Relaxed structures: La3Pd4Si4

In La3Pd4Si4, every Si atom was replaced by Ga or Pb. Each began in the structure of La3Pd4Si4, and the atoms and the lattice relaxed within its symmetry.

La3Pd4Si4 (Immm), relaxed in r2SCAN:
{"group": "Immm", "cell": {"a": 4.266, "b": 4.291, "c": 24.645}, "sites": [["La", "2a", 0, 0, 0], ["La", "4j", 0, 0.5, 0.1473], ["Pd", "4i", 0, 0, 0.2483], ["Pd", "4j", 0, 0.5, 0.4014], ["Si", "4i", 0, 0, 0.4512], ["Si", "4j", 0, 0.5, 0.3015]]}

La3Pd4Si4 (Immm), relaxed in PBEsol:
{"group": "Immm", "cell": {"a": 4.176, "b": 4.249, "c": 24.608}, "sites": [["La", "2a", 0, 0, 0], ["La", "4j", 0, 0.5, 0.1471], ["Pd", "4i", 0, 0, 0.2488], ["Pd", "4j", 0, 0.5, 0.4018], ["Si", "4i", 0, 0, 0.4515], ["Si", "4j", 0, 0.5, 0.3023]]}

La3Pd4Si4 (Immm), relaxed in HSE06:
{"group": "Immm", "cell": {"a": 4.232, "b": 4.307, "c": 24.599}, "sites": [["La", "2a", 0, 0, 0], ["La", "4j", 0, 0.5, 0.1477], ["Pd", "4i", 0, 0, 0.2484], ["Pd", "4j", 0, 0.5, 0.4014], ["Si", "4i", 0, 0, 0.4512], ["Si", "4j", 0, 0.5, 0.3012]]}

La3Pd4Ga4 (Immm), relaxed in HSE06:
{"group": "Immm", "cell": {"a": 4.047, "b": 4.488, "c": 26.136}, "sites": [["Ga", "4i", 0, 0, 0.4503], ["Ga", "4j", 0, 0.5, 0.3026], ["La", "2a", 0, 0, 0], ["La", "4j", 0, 0.5, 0.1467], ["Pd", "4i", 0, 0, 0.2533], ["Pd", "4j", 0, 0.5, 0.4012]]}

La3Pd4Pb4 (Immm), unstable to distortion according to a learned potential, relaxed in PBEsol:
{"group": "Immm", "cell": {"a": 3.952, "b": 4.847, "c": 28.032}, "sites": [["La", "2a", 0, 0, 0], ["La", "4j", 0, 0.5, 0.1495], ["Pb", "4i", 0, 0, 0.4469], ["Pb", "4j", 0, 0.5, 0.3071], ["Pd", "4i", 0, 0, 0.2608], ["Pd", "4j", 0, 0.5, 0.4046]]}

La3Pd4Pb4 (Immm), unstable to distortion according to a learned potential, relaxed in HSE06:
{"group": "Immm", "cell": {"a": 4.117, "b": 4.906, "c": 27.684}, "sites": [["La", "2a", 0, 0, 0], ["La", "4j", 0, 0.5, 0.1522], ["Pb", "4i", 0, 0, 0.4463], ["Pb", "4j", 0, 0.5, 0.3059], ["Pd", "4i", 0, 0, 0.2601], ["Pd", "4j", 0, 0.5, 0.4049]]}

La3Pd4Ga4 (Immm), held on the lattice of La3Pd4Si4, relaxed in r2SCAN:
{"group": "Immm", "cell": {"a": 4.266, "b": 4.291, "c": 24.644}, "sites": [["Ga", "4i", 0, 0, 0.4513], ["Ga", "4j", 0, 0.5, 0.3011], ["La", "2a", 0, 0, 0], ["La", "4j", 0, 0.5, 0.1466], ["Pd", "4i", 0, 0, 0.2494], ["Pd", "4j", 0, 0.5, 0.4006]]}

La3Pd4Ga4 (Immm), held on the lattice of La3Pd4Si4, relaxed in PBEsol:
{"group": "Immm", "cell": {"a": 4.176, "b": 4.248, "c": 24.609}, "sites": [["Ga", "4i", 0, 0, 0.4514], ["Ga", "4j", 0, 0.5, 0.3024], ["La", "2a", 0, 0, 0], ["La", "4j", 0, 0.5, 0.1464], ["Pd", "4i", 0, 0, 0.2501], ["Pd", "4j", 0, 0.5, 0.4013]]}

La3Pd4Ga4 (Immm), held on the lattice of La3Pd4Si4, relaxed in HSE06:
{"group": "Immm", "cell": {"a": 4.232, "b": 4.308, "c": 24.593}, "sites": [["Ga", "4i", 0, 0, 0.4512], ["Ga", "4j", 0, 0.5, 0.3011], ["La", "2a", 0, 0, 0], ["La", "4j", 0, 0.5, 0.1469], ["Pd", "4i", 0, 0, 0.2499], ["Pd", "4j", 0, 0.5, 0.4007]]}
